Relaxed structures: Ba2AlSi

In Ba2AlSi, every Al atom was replaced by Mg, Zn or Ga. Each began in the structure of Ba2AlSi, and the atoms and the lattice relaxed within its symmetry.

Ba2AlSi (Amm2), relaxed in PBEsol (our DFT code):
{"group": "Amm2", "cell": {"a": 4.26, "b": 4.949, "c": 12.471}, "sites": [["Al", "2a", 0, 0, 0.3081], ["Ba", "2a", 0, 0, 0.0014], ["Ba", "2b", 0.5, 0, 0.7145], ["Si", "2b", 0.5, 0, 0.4199]]}

Ba2AlSi (Amm2), relaxed in vdW-DF2 (VASP):
{"group": "Amm2", "cell": {"a": 4.414, "b": 5.17, "c": 12.869}, "sites": [["Al", "2a", 0, 0, 0.3064], ["Ba", "2a", 0, 0, 0.9993], ["Ba", "2b", 0.5, 0, 0.7171], ["Si", "2b", 0.5, 0, 0.4211]]}

Ba2MgSi (Amm2), relaxed in PBEsol (our DFT code):
{"group": "Amm2", "cell": {"a": 4.656, "b": 4.95, "c": 12.325}, "sites": [["Ba", "2a", 0, 0, 0.9987], ["Ba", "2b", 0.5, 0, 0.7113], ["Mg", "2a", 0, 0, 0.3102], ["Si", "2b", 0.5, 0, 0.4237]]}

Ba2MgSi (Amm2), relaxed in vdW-DF2 (VASP):
{"group": "Amm2", "cell": {"a": 4.74, "b": 5.143, "c": 12.855}, "sites": [["Ba", "2a", 0, 0, 0.9981], ["Ba", "2b", 0.5, 0, 0.7118], ["Mg", "2a", 0, 0, 0.31], ["Si", "2b", 0.5, 0, 0.424]]}

Ba2ZnSi (Amm2), relaxed in PBEsol (our DFT code):
{"group": "Amm2", "cell": {"a": 4.38, "b": 4.837, "c": 11.925}, "sites": [["Ba", "2a", 0, 0, 0.0019], ["Ba", "2b", 0.5, 0, 0.7145], ["Si", "2b", 0.5, 0, 0.4165], ["Zn", "2a", 0, 0, 0.3111]]}

Ba2ZnSi (Amm2), relaxed in vdW-DF2 (VASP):
{"group": "Amm2", "cell": {"a": 4.667, "b": 4.943, "c": 12.654}, "sites": [["Ba", "2a", 0, 0, 0.9985], ["Ba", "2b", 0.5, 0, 0.7203], ["Si", "2b", 0.5, 0, 0.4231], ["Zn", "2a", 0, 0, 0.3021]]}

Ba2GaSi (Amm2), relaxed in PBEsol (our DFT code) (doubtful: two programs disagree under PBEsol):
{"group": "Amm2", "cell": {"a": 4.211, "b": 4.88, "c": 12.392}, "sites": [["Ba", "2a", 0, 0, 0.0021], ["Ba", "2b", 0.5, 0, 0.7172], ["Ga", "2a", 0, 0, 0.3055], ["Si", "2b", 0.5, 0, 0.419]]}

Ba2GaSi (Amm2), relaxed in vdW-DF2 (VASP):
{"group": "Amm2", "cell": {"a": 4.496, "b": 5.091, "c": 12.734}, "sites": [["Ba", "2a", 0, 0, 0.999], ["Ba", "2b", 0.5, 0, 0.7212], ["Ga", "2a", 0, 0, 0.2998], ["Si", "2b", 0.5, 0, 0.4239]]}

Ba2MgSi (Amm2), held on the lattice of Ba2AlSi, relaxed in r2SCAN (our DFT code):
{"group": "Amm2", "cell": {"a": 4.325, "b": 5.055, "c": 12.772}, "sites": [["Ba", "2a", 0, 0, 0.9978], ["Ba", "2b", 0.5, 0, 0.7054], ["Mg", "2a", 0, 0, 0.3119], ["Si", "2b", 0.5, 0, 0.4288]]}

Ba2MgSi (Amm2), held on the lattice of Ba2AlSi, relaxed in PBEsol (our DFT code):
{"group": "Amm2", "cell": {"a": 4.26, "b": 4.948, "c": 12.471}, "sites": [["Ba", "2a", 0, 0, 0.9997], ["Ba", "2b", 0.5, 0, 0.7045], ["Mg", "2a", 0, 0, 0.3087], ["Si", "2b", 0.5, 0, 0.4311]]}

Ba2MgSi (Amm2), held on the lattice of Ba2AlSi, relaxed in vdW-DF2 (VASP):
{"group": "Amm2", "cell": {"a": 4.414, "b": 5.17, "c": 12.869}, "sites": [["Ba", "2a", 0, 0, 0.9982], ["Ba", "2b", 0.5, 0, 0.7064], ["Mg", "2a", 0, 0, 0.3102], ["Si", "2b", 0.5, 0, 0.4292]]}
